Sn3Cd2HgTe6 (P3m1)

This crystal was derived from Mg3Cd2HgTe6 (P3m1; itself made from CdTe by substitution) by replacing Mg by Sn.

Method
Structure relaxed by HSE06 in our DFT code. Also run on that structure: r2SCAN+SOC (our DFT code). Relaxed separately: r2SCAN (our DFT code).

Computing times, on virtual CPUs of a shared Intel Xeon server
Method | k-points | One run
HSE06 (our DFT code) | 4×4×1 | 3.4 min on 2 CPUs
r2SCAN (our DFT code) | 7×7×1 | 2.4 min on 2 CPUs
r2SCAN+SOC (our DFT code) | 7×7×1 | 4.3 min on 8 CPUs
r2SCAN0 (VASP) | 4×4×1 | not given
One run is the wall time to compute the 12-atom cell from scratch, at fixed geometry with those k-points, plus any analysis of its bands, orbitals and charges, which differs between methods. Semilocal runs correct the energies, forces and stresses of HSE06 (our DFT code) for a coarse k-mesh, and a single run's time leaves them out.

A machine-learned potential finds that this structure, once disturbed, distorts and gains at least 83 meV per atom. The HSE06 k-mesh is coarse, which can put its gap about 0.05 eV off.

Structure
The crystal is trigonal (P3m1). Its primitive cell in extended XYZ format, in Å:
12
Lattice="4.5701 0 0 -2.285 3.9578 0 0 0 26.7552" pbc="T T T"
Sn 2.285 1.319 8.757
Sn 0 2.639 17.707
Sn 2.285 1.319 22.733
Cd 0 0 0.437
Cd 0 0 13.244
Te 0 0 3.4
Te 0 2.639 7.265
Te 2.285 1.319 12.333
Te 0 0 16.227
Te 0 2.639 21.218
Te 2.285 1.319 26.271
Hg 0 2.639 4.25

Cd has 4 Te at 2.79 to 2.98 Å; Sn has 4 Te at 3.03 to 3.58 Å; Hg has 4 Te at 2.77 to 3.02 Å.

Stability
At 0 K, HSE06 finds a vibration that is very soft or unstable.

Properties
Property | HSE06 | r2SCAN | r2SCAN+SOC
Band gap (eV) | 0.70 | 0.45 | 0.24
Formation energy (eV/atom) | −0.242 | −0.210 | n/a
Volume per atom (Å³) | 40.33 | 40.20 | n/a
Harmonic-mean electron mass (m_e) | n/a | 0.140 | n/a
Harmonic-mean hole mass (m_e) | n/a | 0.55 | n/a
Highest TO phonon at Γ (cm⁻¹) | 152 | 150 | n/a

In HSE06 the gap is indirect. r2SCAN0 typically makes a semiconductor's gap 0.7 eV too wide. The hybrid r2SCAN0 in the program VASP disagrees on the band gap, giving 1.43 eV. TASK in the program GPAW has no result, as it didn't converge within the allowed steps.